Monoclinic Sr2Ca2Mg2P2BiSb from first principles

This crystal was modelled from SrCaMgPSb (Cmc21) by replacing 50% of the Sb by Bi in an ordered pattern.

Method
r2SCAN: meta-GGA DFT (our DFT code), gave the structure
HSE06: hybrid DFT (our DFT code), relaxed for itself
PBEsol: plane-wave DFT (our DFT code), relaxed for itself

Computing times, on virtual CPUs of a shared AMD EPYC server
Method | k-points | One run
r2SCAN (our DFT code) | 6×4×6 | 3.3 min on 1 CPU
PBEsol (our DFT code) | 6×4×6 | 2.3 min on 1 CPU
r2SCAN+D3(BJ)-ATM+SOC (our DFT code) | 6×4×6 | 2 min on 4 CPUs
OFR2 (VASP) | 6×4×6 | not given
DD-r2SCANH (our DFT code) | 3×2×3 | 1.7 min on 1 CPU
HSE06 (our DFT code) | 4×2×4 | 88 s on 2 CPUs
One run is the wall time to compute the 10-atom cell from scratch, at fixed geometry with those k-points, plus any analysis of its bands, orbitals and charges, which differs between methods. One run of DD-r2SCANH (our DFT code) leaves out the run for its permittivity. Semilocal runs correct the energies, forces and stresses of HSE06 (our DFT code) for a coarse k-mesh, and a single run's time leaves them out.

Spin-orbit coupling is left out of the properties listed below, though the crystal holds Bi and Sb. The formation energy's elemental references include orthorhombic P. The HSE06 k-mesh is coarse, which can put its gap about 0.05 eV off.

Structure
The crystal is monoclinic (Cm). Its primitive cell in JSON:
{"lattice_angstrom": [[4.4444, 0.0, 0.0], [0.0, 0.0239, 7.7456], [2.2222, -8.4304, -0.0262]], "species": ["Mg", "Mg", "P", "P", "Ca", "Ca", "Sr", "Sr", "Bi", "Sb"], "fractional": [[0.4039, 0.7042, 0.1922], [0.5966, 0.2078, 0.8068], [0.1646, 0.1191, 0.6708], [0.835, 0.6183, 0.3299], [0.0386, 0.8746, 0.9229], [0.9638, 0.3785, 0.0724], [0.2178, 0.4967, 0.5645], [0.7815, 0.996, 0.437], [0.4296, 0.0846, 0.1408], [0.5687, 0.5813, 0.8626]]}

Properties
Property | Method and value
Band gap (eV) | r2SCAN gives 1.08, HSE06 gives 1.32, PBEsol gives 0.67
Formation energy (eV/atom) | r2SCAN gives −1.140, HSE06 gives −1.076, PBEsol gives −0.976
Volume per atom (Å³) | r2SCAN gives 29.02, HSE06 gives 28.99, PBEsol gives 28.14
Bulk modulus (GPa) | HSE06 gives 41, PBEsol gives 41

In r2SCAN the gap is indirect; the valence edge is mainly Bi p.

Stability
At 0 K, r2SCAN finds no imaginary vibration at the zone centre.